Relaxed structures: MgPb4Se5

In MgPb4Se5, every Mg atom was replaced by Zn, Sn or Hg. Each began in the structure of MgPb4Se5, and the atoms and the lattice relaxed within its symmetry.

MgPb4Se5 (R-3m), relaxed in HSE06 (VASP):
{"group": "R-3m", "cell": {"a": 4.253, "c": 52.646}, "sites": [["Mg", "3a", 0, 0, 0], ["Pb", "6c", 0, 0, 0.2014], ["Pb", "6c", 0, 0, 0.396], ["Se", "3b", 0, 0, 0.5], ["Se", "6c", 0, 0, 0.0973], ["Se", "6c", 0, 0, 0.3062]]}

MgPb4Se5 (R-3m), relaxed in PBEsol (VASP):
{"group": "R-3m", "cell": {"a": 4.221, "c": 52.096}, "sites": [["Mg", "3a", 0, 0, 0], ["Pb", "6c", 0, 0, 0.2013], ["Pb", "6c", 0, 0, 0.3962], ["Se", "3b", 0, 0, 0.5], ["Se", "6c", 0, 0, 0.0974], ["Se", "6c", 0, 0, 0.3062]]}

ZnPb4Se5 (R-3m), unstable to distortion according to a learned potential, relaxed in PBEsol (VASP):
{"group": "R-3m", "cell": {"a": 4.188, "c": 51.708}, "sites": [["Pb", "6c", 0, 0, 0.2019], ["Pb", "6c", 0, 0, 0.3947], ["Se", "3b", 0, 0, 0.5], ["Se", "6c", 0, 0, 0.0964], ["Se", "6c", 0, 0, 0.3079], ["Zn", "3a", 0, 0, 0]]}

ZnPb4Se5 (R-3m), unstable to distortion according to a learned potential, relaxed in r2SCAN (VASP):
{"group": "R-3m", "cell": {"a": 4.234, "c": 52.435}, "sites": [["Pb", "6c", 0, 0, 0.2018], ["Pb", "6c", 0, 0, 0.3949], ["Se", "3b", 0, 0, 0.5], ["Se", "6c", 0, 0, 0.0965], ["Se", "6c", 0, 0, 0.3076], ["Zn", "3a", 0, 0, 0]]}

SnPb4Se5 (R-3m), relaxed in HSE06 (VASP):
{"group": "R-3m", "cell": {"a": 4.337, "c": 53.188}, "sites": [["Pb", "6c", 0, 0, 0.2003], ["Pb", "6c", 0, 0, 0.399], ["Se", "3b", 0, 0, 0.5], ["Se", "6c", 0, 0, 0.0993], ["Se", "6c", 0, 0, 0.3015], ["Sn", "3a", 0, 0, 0]]}

HgPb4Se5 (R-3m), unstable to distortion according to a learned potential, relaxed in PBEsol (VASP):
{"group": "R-3m", "cell": {"a": 4.271, "c": 51.686}, "sites": [["Hg", "3a", 0, 0, 0], ["Pb", "6c", 0, 0, 0.2012], ["Pb", "6c", 0, 0, 0.3967], ["Se", "3b", 0, 0, 0.5], ["Se", "6c", 0, 0, 0.0979], ["Se", "6c", 0, 0, 0.3042]]}

HgPb4Se5 (R-3m), unstable to distortion according to a learned potential, relaxed in r2SCAN (VASP):
{"group": "R-3m", "cell": {"a": 4.32, "c": 52.389}, "sites": [["Hg", "3a", 0, 0, 0], ["Pb", "6c", 0, 0, 0.2012], ["Pb", "6c", 0, 0, 0.3968], ["Se", "3b", 0, 0, 0.5], ["Se", "6c", 0, 0, 0.098], ["Se", "6c", 0, 0, 0.3039]]}
